Relaxed structures from a DFT study of Zn on Y's site in Y3Al5O12 (Ia-3d)

They can include metastable forms and reference structures, such as a clean host or a free molecule. Learned potentials proposed many of the starting structures, and made any amorphous part.

A periodic cell (Al20O48Y11Zn, charge -1), relaxed in r2SCAN:
80
Lattice="6.0052 6.0052 -6.0052 6.0052 6.0052 6.0052 6.0052 -6.0052 -6.0052" pbc="T T T"
O 11.74 0.61 -10.209
Al 10.596 -0.001 -9.013
Al 14.984 2.982 -8.999
O 13.224 2.504 -8.616
O 9.414 1.2 -8.421
Al 12.002 3.025 -7.495
O 8.413 3.344 -7.236
O 7.794 -0.373 -6.622
O 6.614 -4.211 -6.39
O 11.4 1.797 -6.376
O 12.607 4.229 -6.35
Al 9.014 -1.508 -6.02
Y 9.02 1.494 -6.013
Al 9.019 4.488 -6.03
Y 15.025 4.511 -6.004
Al 6.039 5.993 -5.986
O 6.603 1.775 -5.666
O 7.799 5.61 -5.512
O 10.239 -0.378 -5.432
O 13.799 6.375 -5.392
O 8.403 -2.622 -4.799
O 14.418 2.657 -4.782
O 9.622 3.368 -4.802
Y 6.029 -3.034 -4.484
Al 5.999 2.982 -4.521
Y 12.001 3.006 -4.502
O 6.384 -0.597 -4.223
O 12.364 0.617 -4.208
O 11.607 5.416 -4.206
O 8.658 1.2 -3.625
O 15.419 4.802 -3.596
O 9.279 7.203 -3.613
O 4.782 2.389 -3.382
O 7.218 3.505 -3.398
O 13.228 8.393 -3.377
Al 3.013 -3.01 -3.012
Y 4.507 -0.001 -3.004
Al 7.515 0 -3.006
Y 10.51 0 -3.006
Al 3.013 3.008 -3
Al 8.978 3.022 -3.017
Zn 7.508 6.009 -2.984
Al 10.425 6.005 -3.006
Y 13.514 6.005 -3.005
O 4.78 -2.389 -2.63
O 10.783 2.425 -2.63
O 13.227 3.617 -2.635
O 8.659 -1.199 -2.387
O 2.627 1.215 -2.41
O 9.284 4.804 -2.394
O 6.384 0.597 -1.789
O 5.731 5.394 -1.806
O 11.607 6.593 -1.804
Y 6.03 3.029 -1.525
Al 12.008 3.013 -1.5
Y 12.001 9.002 -1.511
O 8.402 2.619 -1.211
O 3.614 3.366 -1.222
O 9.622 8.641 -1.208
O 4.23 -0.377 -0.617
O 10.241 0.376 -0.578
O 7.797 6.399 -0.516
O 11.402 4.221 -0.368
Al 5.998 0.005 0.004
Y 2.98 1.478 0.027
Al 9.014 1.504 0.009
Y 8.987 4.522 -0.032
Al 6.036 6.016 -0.024
Al 12.002 5.999 -0.009
Al 9.017 7.52 0.015
O 5.397 1.783 0.363
O 6.615 4.211 0.379
O 11.399 10.212 0.362
O 10.232 6.379 0.61
O 9.619 2.636 1.216
Al 6.003 2.991 1.494
O 8.632 4.788 2.402
O 4.778 3.577 2.623
Al 7.5 6.004 3
O 6.356 5.385 4.199

A periodic cell (Al20O48Y11Zn, charge +1), relaxed in r2SCAN:
80
Lattice="6.0052 6.0052 -6.0052 6.0052 6.0052 6.0052 6.0052 -6.0052 -6.0052" pbc="T T T"
O 11.657 0.629 -10.268
Al 10.59 -0.008 -9.025
O 13.213 2.443 -8.606
O 9.418 1.203 -8.426
Al 11.98 3.009 -7.495
O 8.436 3.324 -7.215
O 7.796 -0.369 -6.622
O 6.691 -4.308 -6.355
O 11.421 1.764 -6.384
O 12.561 4.222 -6.354
Al 9.001 -1.494 -5.996
Y 9.025 1.453 -6.038
Al 9.097 4.36 -5.972
Y 14.951 4.522 -6.048
Al 11.979 6.006 -5.976
Al 17.851 6.006 -5.997
O 6.58 1.795 -5.684
O 10.238 -0.379 -5.41
O 13.762 6.394 -5.414
O 7.68 5.032 -5.036
O 8.39 -2.625 -4.792
O 14.464 2.658 -4.788
O 9.767 3.272 -4.784
Al 5.916 3.04 -4.652
Y 6.004 -3.05 -4.489
Y 12.075 2.964 -4.485
O 6.382 -0.58 -4.22
O 12.387 0.595 -4.196
O 11.612 5.418 -4.215
O 7.328 3.985 -3.982
O 8.605 1.282 -3.588
O 15.412 4.796 -3.591
O 9.246 7.176 -3.621
O 4.908 2.475 -3.356
O 13.222 8.394 -3.373
Al 8.98 -3.005 -3.005
Y 4.501 -0.026 -3.033
Al 7.489 0.03 -2.993
Y 10.51 -0.006 -3.01
Al 3.036 3.034 -3.003
Al 9.176 3.014 -3.003
Al 10.43 5.991 -3.013
Y 13.511 6.002 -3.008
O 4.779 -2.387 -2.639
O 10.861 2.356 -2.59
O 13.264 3.597 -2.616
Zn 7.507 6.357 -2.648
O 8.631 -1.192 -2.411
O 2.685 1.239 -2.415
O 9.36 4.749 -2.376
O 6.324 0.589 -1.767
O 5.769 5.392 -1.834
O 11.601 6.59 -1.803
Y 5.999 3.027 -1.456
Al 12.081 2.967 -1.471
Y 11.992 8.977 -1.545
O 8.324 2.656 -1.308
O 3.632 3.368 -1.188
O 9.596 8.63 -1.243
O 10.159 0.415 -0.649
O 7.806 6.411 -0.56
O 4.104 -0.353 -0.532
O 11.45 4.173 -0.349
Y 3.008 1.545 0.022
Al 8.939 1.535 -0.039
Y 9.012 4.526 -0.049
Al 6.034 6.006 -0.003
Al 12.012 5.99 -0.012
Al 9.04 7.521 0.005
O 11.249 10.233 0.266
O 5.376 1.816 0.362
O 6.625 4.22 0.376
O 10.236 6.373 0.614
O 9.569 2.656 1.168
Al 6.013 3.014 1.504
O 8.631 4.789 2.418
O 4.777 3.598 2.621
Al 9.007 2.992 2.984
Al 7.526 6.018 3.03
O 6.41 5.422 4.281

A periodic cell (Al20O48Y11Zn, charge +1, atomic moments summing to 1.7 μB), relaxed in r2SCAN:
80
Lattice="6.0052 6.0052 -6.0052 6.0052 6.0052 6.0052 6.0052 -6.0052 -6.0052" pbc="T T T"
O 11.721 0.623 -10.23
Al 10.572 -0.007 -9.025
Al 9.019 2.987 -9.017
O 13.221 2.45 -8.603
O 9.417 1.194 -8.423
Al 11.986 3.027 -7.491
O 8.419 3.333 -7.243
O 7.791 -0.379 -6.62
O 6.607 -4.218 -6.384
O 11.406 1.787 -6.377
O 12.602 4.228 -6.36
Al 9.012 -1.51 -6.018
Y 9.012 1.484 -6.028
Al 9.036 4.463 -6.039
Y 15.008 4.508 -6.003
O 6.597 1.767 -5.678
O 7.758 5.584 -5.579
O 10.247 -0.379 -5.451
O 13.793 6.373 -5.396
O 8.413 -2.642 -4.792
O 14.423 2.653 -4.781
O 9.625 3.364 -4.798
Y 6.036 -2.979 -4.508
Al 5.977 2.967 -4.546
Y 12.02 3.009 -4.5
O 6.379 -0.608 -4.225
O 12.371 0.613 -4.207
O 11.602 5.403 -4.216
O 8.648 1.194 -3.626
O 15.423 4.794 -3.604
O 9.222 7.154 -3.57
O 4.794 2.388 -3.376
O 7.257 3.422 -3.426
O 13.229 8.395 -3.385
Al 8.987 -2.988 -2.987
Y 4.5 -0.005 -3.012
Al 7.499 -0.006 -3.003
Y 10.517 0 -3.006
Al 3.014 3.007 -3.002
Al 9.016 3 -3.017
Al 10.449 5.99 -3.012
Y 13.511 5.998 -3.011
O 4.791 -2.392 -2.645
O 10.787 2.422 -2.633
O 13.232 3.614 -2.634
Zn 7.519 6.382 -2.62
O 8.647 -1.203 -2.397
O 2.631 1.215 -2.392
O 9.29 4.792 -2.388
O 5.804 5.44 -1.866
O 6.375 0.608 -1.789
O 11.603 6.591 -1.81
Y 6.033 2.984 -1.509
Al 12.014 3.01 -1.503
Y 12.008 8.988 -1.52
O 8.412 2.628 -1.213
O 3.631 3.378 -1.227
O 9.616 8.642 -1.215
O 4.217 -0.375 -0.616
O 10.233 0.369 -0.585
O 7.802 6.416 -0.549
O 11.383 4.221 -0.385
Al 5.995 0.003 0.004
Y 2.981 1.49 -0.018
Al 9.007 1.498 0.007
Y 8.985 4.511 0.02
Al 6.029 6.024 0.013
Al 12.001 5.998 -0.017
Al 9.039 7.527 0.025
Al 12.006 11.997 -0.009
O 5.379 1.78 0.372
O 6.603 4.22 0.357
O 11.398 10.218 0.364
O 10.229 6.369 0.612
O 9.636 2.618 1.219
Al 6.004 2.993 1.489
O 8.634 4.784 2.391
O 4.768 3.563 2.619
Al 7.516 6.006 2.994
O 6.366 5.378 4.192

A periodic cell (Al20O48Y11Zn, charge +3, atomic moments summing to 1.8 μB), relaxed in r2SCAN:
80
Lattice="6.0052 6.0052 -6.0052 6.0052 6.0052 6.0052 6.0052 -6.0052 -6.0052" pbc="T T T"
O 11.671 0.616 -10.254
Al 10.548 -0.009 -9.016
O 13.206 2.453 -8.61
O 9.415 1.21 -8.416
Al 11.968 3.019 -7.489
O 8.439 3.336 -7.202
O 7.789 -0.37 -6.612
O 11.429 1.752 -6.395
O 12.558 4.227 -6.354
O 6.669 -4.308 -6.332
Al 9.003 -1.496 -5.998
Y 9.024 1.453 -6.033
Al 9.141 4.359 -5.974
Y 14.934 4.517 -6.048
Al 11.981 6.005 -5.976
O 6.572 1.806 -5.673
O 10.251 -0.384 -5.432
O 13.758 6.398 -5.413
O 7.667 4.996 -5.023
O 8.404 -2.642 -4.789
O 14.467 2.655 -4.787
O 9.776 3.274 -4.773
Al 5.88 3.038 -4.648
Y 6.026 -2.97 -4.491
Y 12.093 2.961 -4.494
O 6.378 -0.595 -4.223
O 12.398 0.593 -4.201
O 11.616 5.415 -4.212
O 7.358 3.984 -4.002
O 8.604 1.27 -3.598
O 15.409 4.798 -3.599
O 9.191 7.114 -3.598
O 13.226 8.408 -3.375
O 4.9 2.473 -3.344
Al 8.971 -2.972 -2.993
Y 4.495 -0.018 -3.024
Al 7.485 0.028 -2.995
Y 10.512 -0.015 -3.021
Al 3.034 3.034 -3.007
Al 9.184 2.961 -3.011
Al 10.466 6.001 -3.015
Y 13.51 6.003 -3.006
O 4.775 -2.38 -2.639
O 10.864 2.353 -2.588
O 13.265 3.595 -2.613
Zn 7.478 6.439 -2.598
O 8.628 -1.189 -2.411
O 2.676 1.239 -2.403
O 9.383 4.736 -2.386
O 5.812 5.41 -1.889
O 6.328 0.598 -1.77
O 11.602 6.601 -1.796
Y 6.007 2.96 -1.45
Al 12.084 2.962 -1.47
Y 11.994 8.984 -1.545
O 8.345 2.673 -1.305
O 9.593 8.626 -1.254
O 3.645 3.381 -1.198
O 10.159 0.418 -0.638
O 7.811 6.407 -0.576
O 4.112 -0.34 -0.533
O 11.42 4.187 -0.379
Al 11.839 -0.003 -0.039
Al 8.936 1.534 -0.038
Y 3.003 1.551 -0.037
Y 8.991 4.522 0.02
Al 6.037 6.017 0.023
Al 12.01 5.996 -0.012
Al 9.05 7.528 0.006
O 11.25 10.246 0.275
O 5.363 1.807 0.374
O 6.611 4.223 0.355
O 10.235 6.371 0.617
O 9.6 2.628 1.185
Al 6.01 3.012 1.5
O 8.629 4.784 2.402
O 4.762 3.574 2.614
Al 9.008 2.994 2.992
Al 7.53 6.015 3.028
O 6.407 5.416 4.269

A periodic cell (Al20O48Y11Zn, atomic moments summing to 0.9 μB), relaxed in r2SCAN:
80
Lattice="6.0052 6.0052 -6.0052 6.0052 6.0052 6.0052 6.0052 -6.0052 -6.0052" pbc="T T T"
O 11.731 0.633 -10.217
Al 10.59 0 -9.027
Al 9.02 2.988 -9.017
Al 14.993 3.008 -8.996
O 13.226 2.457 -8.595
O 9.415 1.195 -8.423
Al 11.988 3.028 -7.489
O 8.419 3.335 -7.242
O 7.791 -0.379 -6.62
O 6.605 -4.208 -6.395
O 11.4 1.792 -6.374
O 12.608 4.23 -6.357
Al 9.01 -1.513 -6.016
Y 9.013 1.488 -6.018
Al 9.029 4.476 -6.038
Y 15.02 4.511 -6
Al 6.021 5.996 -5.991
O 6.595 1.768 -5.674
O 7.782 5.602 -5.578
O 10.24 -0.383 -5.436
O 13.795 6.374 -5.392
O 8.403 -2.635 -4.792
O 14.417 2.654 -4.78
O 9.622 3.369 -4.8
Y 6.024 -3.013 -4.501
Al 5.986 2.974 -4.534
Y 12.007 3.01 -4.502
O 6.381 -0.604 -4.225
O 12.372 0.613 -4.209
O 11.603 5.408 -4.212
O 8.659 1.193 -3.627
O 15.424 4.799 -3.602
O 9.251 7.18 -3.583
O 4.78 2.386 -3.384
O 7.234 3.435 -3.408
O 13.228 8.395 -3.382
Y 4.506 -0.002 -3.007
Al 7.506 0.001 -3.008
Y 10.51 0.002 -3.006
Al 3.014 3.01 -3.001
Al 8.99 3.014 -3.017
Al 10.433 5.989 -3.007
Y 13.515 6.004 -3.007
Zn 7.499 6.323 -2.699
O 4.788 -2.391 -2.638
O 10.781 2.426 -2.635
O 13.229 3.619 -2.638
O 8.646 -1.205 -2.394
O 2.628 1.217 -2.4
O 9.293 4.795 -2.376
O 6.382 0.606 -1.789
O 5.764 5.428 -1.828
O 11.604 6.59 -1.81
Y 6.036 3.008 -1.527
Al 12.007 3.017 -1.508
Y 12.008 8.998 -1.515
O 8.409 2.619 -1.208
O 3.624 3.376 -1.226
O 9.618 8.642 -1.213
O 4.23 -0.379 -0.621
O 10.237 0.372 -0.582
O 7.794 6.418 -0.548
O 11.393 4.221 -0.375
Al 5.996 0.005 0.003
Y 2.973 1.478 -0.001
Al 9.012 1.499 0.011
Y 8.986 4.51 -0.008
Al 6.023 6.018 0
Al 11.999 5.998 -0.016
Al 9.03 7.526 0.022
O 5.385 1.78 0.369
O 6.611 4.218 0.368
O 11.396 10.216 0.365
O 10.225 6.372 0.61
O 9.623 2.632 1.216
Al 6.005 2.991 1.488
O 8.633 4.786 2.398
O 4.772 3.567 2.619
Al 7.507 6.004 3.002
O 6.354 5.38 4.192

A periodic cell (Al20O48Y11Zn, charge +2, atomic moments summing to 0.9 μB), relaxed in r2SCAN:
80
Lattice="6.0052 6.0052 -6.0052 6.0052 6.0052 6.0052 6.0052 -6.0052 -6.0052" pbc="T T T"
O 11.664 0.623 -10.255
Al 10.563 -0.005 -9.023
O 13.209 2.436 -8.608
O 9.414 1.205 -8.42
Al 11.974 3.012 -7.494
O 8.435 3.328 -7.215
O 7.792 -0.375 -6.617
O 11.425 1.758 -6.388
O 12.562 4.223 -6.356
O 6.677 -4.306 -6.345
Al 9.005 -1.496 -5.997
Y 9.017 1.458 -6.035
Al 9.099 4.362 -5.974
Y 14.951 4.519 -6.048
Al 11.978 6.002 -5.978
Al 17.859 5.996 -6.013
O 6.58 1.794 -5.68
O 10.246 -0.381 -5.423
O 13.76 6.396 -5.417
O 7.681 5.035 -5.021
O 8.401 -2.639 -4.792
O 14.463 2.655 -4.788
O 9.766 3.277 -4.783
Al 5.918 3.04 -4.649
Y 6.015 -3.007 -4.489
Y 12.075 2.963 -4.49
O 6.382 -0.594 -4.223
O 12.391 0.595 -4.195
O 11.617 5.415 -4.215
O 7.336 3.996 -3.978
O 8.603 1.276 -3.592
O 15.41 4.796 -3.596
O 9.222 7.148 -3.595
O 4.908 2.474 -3.356
O 13.224 8.401 -3.376
Al 8.971 -2.982 -2.994
Y 4.503 -0.023 -3.029
Al 7.486 0.029 -2.996
Y 10.509 -0.005 -3.01
Al 3.038 3.033 -3.009
Al 9.166 2.994 -3.018
Al 10.458 5.991 -3.012
Y 13.515 6.003 -3.005
O 4.78 -2.383 -2.643
O 10.852 2.366 -2.591
O 13.265 3.593 -2.615
Zn 7.499 6.381 -2.633
O 8.628 -1.189 -2.41
O 2.681 1.239 -2.41
O 9.36 4.756 -2.386
O 5.793 5.416 -1.86
O 6.328 0.595 -1.767
O 11.605 6.593 -1.8
Y 6.009 2.984 -1.463
Al 12.078 2.966 -1.473
Y 12 8.98 -1.537
O 8.339 2.668 -1.305
O 3.643 3.373 -1.195
O 9.594 8.627 -1.249
O 10.166 0.416 -0.637
O 7.808 6.409 -0.571
O 4.104 -0.35 -0.533
O 11.432 4.182 -0.365
Y 2.998 1.54 -0.021
Al 8.943 1.534 -0.038
Y 8.999 4.526 -0.006
Al 6.038 6.016 0.016
Al 12.011 5.995 -0.012
Al 9.046 7.523 0.006
O 11.253 10.236 0.273
O 5.366 1.809 0.368
O 6.613 4.219 0.362
O 10.233 6.368 0.617
O 9.585 2.644 1.178
Al 6.009 3.012 1.502
O 8.63 4.787 2.407
O 4.767 3.581 2.62
Al 9.008 2.992 2.992
Al 7.528 6.016 3.03
O 6.409 5.42 4.275

A periodic cell (Al20O48Y11Zn, charge -3), relaxed in r2SCAN:
80
Lattice="6.0052 6.0052 -6.0052 6.0052 6.0052 6.0052 6.0052 -6.0052 -6.0052" pbc="T T T"
O 11.406 0.703 -10.383
Al 9.011 -2.998 -8.998
Al 10.579 0.004 -9.012
O 13.256 2.654 -8.634
O 9.383 1.226 -8.433
Al 12.018 3.043 -7.505
O 8.417 3.341 -7.238
O 7.824 -0.366 -6.629
O 6.616 -4.206 -6.414
O 11.4 1.816 -6.383
O 12.621 4.235 -6.344
Al 9.045 -1.501 -6.031
Al 6.02 -0.01 -6.011
Y 9.023 1.494 -6.016
Al 9.018 4.501 -6.046
Y 15.03 4.513 -6.007
O 6.615 1.778 -5.678
O 7.776 5.627 -5.656
O 13.831 6.38 -5.392
O 10.211 -0.36 -5.344
O 8.418 -2.599 -4.806
O 14.421 2.674 -4.781
O 9.635 3.379 -4.82
Y 6.042 -3.082 -4.479
Al 6.012 2.969 -4.517
Y 12.012 3.012 -4.501
O 6.394 -0.565 -4.218
O 12.348 0.636 -4.19
O 11.658 5.429 -4.23
O 9.611 7.366 -3.702
O 8.689 1.19 -3.638
O 15.386 4.79 -3.59
O 4.774 2.397 -3.386
O 7.255 3.351 -3.39
O 13.213 8.395 -3.379
Y 4.511 0.006 -3.009
Al 7.538 0.004 -3.009
Y 10.515 0.003 -3.009
Al 9.027 3.006 -3.001
Zn 7.51 5.996 -3.004
Al 10.465 6.009 -3.01
Y 13.523 6.01 -3.005
O 4.776 -2.388 -2.631
O 10.826 2.352 -2.644
O 13.212 3.626 -2.638
O 8.687 -1.182 -2.376
O 2.631 1.215 -2.436
O 9.623 4.646 -2.317
O 6.395 0.574 -1.798
O 11.656 6.592 -1.789
O 5.391 5.312 -1.63
Al 11.995 3.029 -1.5
Y 6.04 3.092 -1.545
Y 12.012 9.005 -1.512
O 8.418 2.607 -1.211
O 3.563 3.307 -1.206
O 9.634 8.638 -1.199
O 10.211 0.366 -0.665
O 4.25 -0.375 -0.616
O 7.775 6.394 -0.353
O 11.465 4.211 -0.309
Y 8.99 4.549 -0.091
Al 6.02 0.02 -0.007
Al 12.009 0.01 -0.005
Al 9.045 1.511 0.015
Al 6.004 6.004 -0.003
Al 9.018 7.52 0.031
Y 2.982 1.466 0.077
O 5.46 1.805 0.298
O 6.617 4.213 0.397
O 11.401 10.202 0.368
O 10.255 6.389 0.605
O 9.57 2.706 1.196
Al 5.99 2.987 1.49
O 8.636 4.798 2.425
O 4.819 3.656 2.634
Al 3.019 3.002 2.99
Al 9.011 3.007 2.982
Al 7.494 6.009 2.998
O 6.343 5.376 4.181

A periodic cell (Al20O48Y11Zn, charge -2, atomic moments summing to 0.7 μB), relaxed in r2SCAN:
80
Lattice="6.0052 6.0052 -6.0052 6.0052 6.0052 6.0052 6.0052 -6.0052 -6.0052" pbc="T T T"
O 11.587 0.658 -10.286
Al 10.578 0.004 -9.013
O 13.246 2.557 -8.632
O 9.396 1.215 -8.424
Al 12.018 3.027 -7.505
O 8.418 3.35 -7.236
O 7.81 -0.364 -6.624
O 6.621 -4.208 -6.404
O 11.404 1.807 -6.38
O 12.617 4.231 -6.354
Al 9.026 -1.5 -6.022
Al 6.012 -0.005 -6.011
Y 9.023 1.501 -6.014
Al 9.018 4.5 -6.031
Y 15.029 4.514 -6.008
Al 6.023 6.008 -5.996
O 6.612 1.781 -5.666
O 7.789 5.626 -5.562
O 10.228 -0.365 -5.397
O 13.815 6.377 -5.396
O 8.41 -2.606 -4.801
O 14.424 2.663 -4.785
O 9.632 3.375 -4.81
Y 6.036 -3.059 -4.485
Al 6.013 2.986 -4.515
Y 12.011 3.009 -4.502
O 6.389 -0.581 -4.219
O 12.362 0.625 -4.204
O 11.64 5.42 -4.219
O 9.449 7.28 -3.663
O 8.674 1.2 -3.628
O 15.4 4.797 -3.597
O 4.784 2.397 -3.383
O 7.24 3.457 -3.389
O 13.225 8.397 -3.378
Y 4.51 0.004 -3.008
Al 7.529 0.004 -3.007
Y 10.519 0.004 -3.008
Al 3.012 3.008 -2.998
Al 9.007 3.022 -3.008
Zn 7.52 6.004 -3.016
Al 10.459 6.009 -3.007
Y 13.52 6.009 -3.007
Al 9.007 8.996 -3.007
O 4.784 -2.389 -2.632
O 10.807 2.397 -2.638
O 13.226 3.621 -2.638
O 8.675 -1.192 -2.387
O 2.635 1.216 -2.421
O 9.448 4.738 -2.352
O 6.389 0.589 -1.796
O 11.64 6.598 -1.796
O 5.582 5.354 -1.736
Al 12.01 3.019 -1.502
Y 6.036 3.067 -1.532
Y 12.012 9.009 -1.512
O 8.409 2.614 -1.214
O 3.592 3.347 -1.215
O 9.631 8.643 -1.205
O 4.241 -0.374 -0.616
O 10.228 0.374 -0.618
O 7.789 6.391 -0.455
O 11.438 4.217 -0.344
Y 8.995 4.537 -0.064
Al 6.012 0.013 -0.004
Al 9.025 1.508 0.007
Al 6.024 6.01 -0.021
Al 9.018 7.517 0.015
Y 2.988 1.477 0.053
O 5.432 1.797 0.333
O 6.621 4.216 0.388
O 11.403 10.211 0.364
O 10.246 6.387 0.606
O 9.597 2.666 1.204
Al 6.005 2.994 1.491
O 8.64 4.797 2.41
O 4.802 3.616 2.628
Al 9.017 3.004 2.988
Al 7.501 6.009 2.997
O 6.356 5.388 4.193

A periodic cell (Al20O48Y11Zn, atomic moments summing to 0.9 μB), relaxed in r2SCAN:
80
Lattice="6.0052 6.0052 -6.0052 6.0052 6.0052 6.0052 6.0052 -6.0052 -6.0052" pbc="T T T"
O 11.753 0.632 -10.201
Al 10.591 -0.005 -9.026
Al 9.022 2.991 -9.016
Al 14.997 3.01 -8.994
O 13.225 2.481 -8.597
O 9.418 1.196 -8.427
Al 11.987 3.038 -7.488
O 8.425 3.33 -7.236
O 7.794 -0.379 -6.618
O 6.615 -4.211 -6.388
O 11.408 1.794 -6.376
O 12.611 4.23 -6.351
Al 9.014 -1.512 -6.013
Y 9.018 1.479 -6.022
Al 9.035 4.476 -6.036
Y 15.027 4.51 -5.996
Al 6.024 5.998 -5.985
O 6.602 1.772 -5.668
O 7.784 5.597 -5.572
O 10.244 -0.383 -5.428
O 13.801 6.374 -5.39
O 8.411 -2.64 -4.788
O 14.425 2.648 -4.784
O 9.633 3.362 -4.803
Y 6.024 -3.015 -4.507
Al 6.001 2.983 -4.529
Y 12.017 3.006 -4.499
O 6.381 -0.604 -4.221
O 12.383 0.61 -4.219
O 11.609 5.415 -4.212
O 8.662 1.19 -3.626
O 15.424 4.797 -3.604
O 9.227 7.154 -3.564
O 4.796 2.393 -3.378
O 7.256 3.451 -3.402
O 13.233 8.395 -3.379
Y 4.506 0.001 -3.006
Al 7.51 -0.002 -3.005
Y 10.52 -0.005 -3.006
Al 3.019 3.009 -3
Al 9.008 2.995 -3.014
Al 10.441 5.989 -3.005
Y 13.518 6.002 -3.006
Zn 7.436 6.398 -2.708
O 4.789 -2.387 -2.64
O 10.797 2.401 -2.633
O 13.23 3.617 -2.64
O 8.655 -1.202 -2.391
O 2.634 1.216 -2.4
O 9.367 4.742 -2.365
O 6.384 0.607 -1.789
O 5.756 5.423 -1.821
O 11.609 6.596 -1.806
Y 6.034 3.019 -1.515
Al 12.017 3.009 -1.505
Y 12.015 9 -1.511
O 8.41 2.615 -1.208
O 3.621 3.37 -1.221
O 9.622 8.644 -1.212
O 4.235 -0.379 -0.619
O 10.241 0.37 -0.574
O 7.801 6.412 -0.583
O 11.4 4.219 -0.376
Al 6.001 0.007 0.006
Y 2.978 1.475 0.006
Al 9.017 1.499 0.012
Y 8.987 4.512 -0.011
Al 6.026 6.012 -0.005
Al 12.005 5.999 -0.012
Al 9.03 7.52 0.014
O 5.39 1.783 0.369
O 6.619 4.216 0.373
O 11.406 10.217 0.367
O 10.227 6.369 0.608
O 9.626 2.638 1.214
Al 6.01 2.991 1.492
O 8.639 4.787 2.398
O 4.776 3.558 2.624
Al 7.513 6.004 2.999
O 6.359 5.382 4.191

A periodic cell (Al20O48Y11Zn, atomic moments summing to 0.9 μB), relaxed in r2SCAN:
80
Lattice="6.0052 6.0052 -6.0052 6.0052 6.0052 6.0052 6.0052 -6.0052 -6.0052" pbc="T T T"
O 11.768 0.593 -10.184
Al 10.575 -0.002 -9.013
Al 9.02 2.996 -9.011
Al 14.975 3 -8.987
O 13.227 2.471 -8.622
O 9.414 1.201 -8.418
Al 12.006 3.016 -7.499
O 8.417 3.345 -7.233
O 7.792 -0.375 -6.62
O 6.601 -4.212 -6.38
O 11.402 1.794 -6.376
O 12.607 4.226 -6.356
Al 9.015 -1.507 -6.019
Y 9.012 1.491 -6.013
Al 9.017 4.492 -6.027
Y 15.021 4.509 -6.003
Al 6.042 5.982 -6
O 6.601 1.777 -5.662
O 7.795 5.616 -5.497
O 10.248 -0.378 -5.446
O 13.798 6.377 -5.397
O 8.415 -2.638 -4.799
O 14.421 2.656 -4.784
O 9.617 3.37 -4.801
Y 6.036 -3.001 -4.49
Al 6 2.986 -4.518
Y 12.011 3.008 -4.501
O 6.383 -0.607 -4.221
O 12.364 0.621 -4.202
O 11.61 5.41 -4.21
O 8.659 1.196 -3.625
O 15.419 4.801 -3.601
O 9.256 7.176 -3.595
O 4.787 2.388 -3.378
O 7.222 3.522 -3.394
O 13.228 8.394 -3.378
Y 4.505 -0.001 -3.007
Al 7.513 0 -3.007
Y 10.513 0.001 -3.004
Al 3.014 3.007 -3.005
Al 8.97 3.007 -3.03
Zn 7.504 6.035 -2.968
Al 10.453 6.002 -3.006
Y 13.516 6.003 -3.005
O 4.788 -2.391 -2.634
O 10.772 2.448 -2.631
O 13.229 3.614 -2.633
O 8.657 -1.198 -2.387
O 2.628 1.214 -2.401
O 9.257 4.831 -2.413
O 6.384 0.606 -1.791
O 5.76 5.413 -1.829
O 11.609 6.598 -1.803
Y 6.037 2.998 -1.527
Al 12.006 3.016 -1.5
Y 12.01 9.003 -1.507
O 8.415 2.635 -1.211
O 3.625 3.375 -1.227
O 9.616 8.638 -1.212
O 4.227 -0.375 -0.62
O 10.248 0.375 -0.563
O 7.793 6.394 -0.532
O 11.388 4.228 -0.378
Al 5.998 0 0
Y 2.969 1.472 -0.014
Al 9.016 1.505 0.009
Y 8.978 4.527 0.008
Al 6.041 6.027 -0.007
Al 12.002 6.003 -0.006
Al 9.015 7.517 0.013
O 5.383 1.776 0.371
O 6.602 4.21 0.368
O 11.402 10.215 0.365
O 10.229 6.378 0.611
O 9.63 2.628 1.222
Al 6.002 2.988 1.493
O 8.632 4.789 2.396
O 4.766 3.554 2.624
Al 7.502 6.005 3
O 6.356 5.381 4.194

A periodic cell (Al20O48Y11Zn, charge -1), relaxed in r2SCAN:
80
Lattice="6.0052 6.0052 -6.0052 6.0052 6.0052 6.0052 6.0052 -6.0052 -6.0052" pbc="T T T"
O 11.773 0.572 -10.206
Al 10.631 -0.013 -8.989
Al 9.045 2.987 -9.014
O 13.246 2.556 -8.622
O 9.445 1.195 -8.416
Al 12.03 3.02 -7.49
O 8.439 3.337 -7.231
O 7.826 -0.38 -6.621
O 6.645 -4.23 -6.381
O 11.429 1.787 -6.373
O 12.631 4.222 -6.336
Al 9.046 -1.513 -6.013
Al 6.032 -0.02 -6.006
Y 9.053 1.481 -6.013
Al 9.055 4.471 -6.028
Y 15.048 4.5 -6.002
Al 6.048 5.986 -5.998
Al 12.03 6.002 -5.993
O 6.641 1.765 -5.653
O 7.819 5.576 -5.47
O 10.264 -0.383 -5.413
O 13.827 6.368 -5.39
O 8.434 -2.63 -4.801
O 14.456 2.655 -4.771
O 9.653 3.355 -4.798
Y 6.062 -3.04 -4.47
Al 6.023 2.97 -4.52
Y 12.037 2.988 -4.494
O 6.419 -0.612 -4.215
O 12.379 0.617 -4.189
O 11.637 5.411 -4.199
O 8.674 1.199 -3.61
O 15.449 4.796 -3.584
O 9.307 7.185 -3.634
O 4.822 2.383 -3.367
O 7.254 3.548 -3.416
O 13.256 8.378 -3.37
Zn 7.554 5.741 -3.294
Y 4.537 -0.014 -3.003
Al 7.544 -0.018 -2.993
Y 10.538 -0.011 -3.002
Al 3.045 3.005 -2.994
Al 9.025 2.999 -3.006
Al 10.451 6.004 -3
Y 13.546 5.993 -3.002
Al 8.998 8.967 -2.992
O 4.799 -2.393 -2.62
O 10.811 2.413 -2.617
O 13.257 3.604 -2.626
O 8.7 -1.203 -2.374
O 2.659 1.206 -2.401
O 9.319 4.786 -2.406
O 6.409 0.582 -1.782
O 5.731 5.354 -1.777
O 11.635 6.586 -1.796
Y 6.052 3.032 -1.507
Al 12.04 3.001 -1.491
Y 12.025 8.982 -1.506
O 8.422 2.613 -1.213
O 3.639 3.354 -1.214
O 9.645 8.62 -1.203
O 4.249 -0.382 -0.607
O 10.265 0.372 -0.574
O 11.435 4.209 -0.362
O 7.828 6.377 -0.43
Y 3.014 1.48 0.027
Al 9.037 1.5 0.012
Y 9.01 4.525 -0.027
Al 6.069 6.002 -0.027
Al 9.048 7.506 0.033
O 5.424 1.774 0.363
O 6.636 4.194 0.395
O 11.421 10.195 0.363
O 10.278 6.374 0.621
O 9.648 2.626 1.22
Al 6.028 2.975 1.505
O 8.657 4.78 2.406
O 4.804 3.559 2.634
Al 7.529 5.999 2.999
O 6.392 5.378 4.21
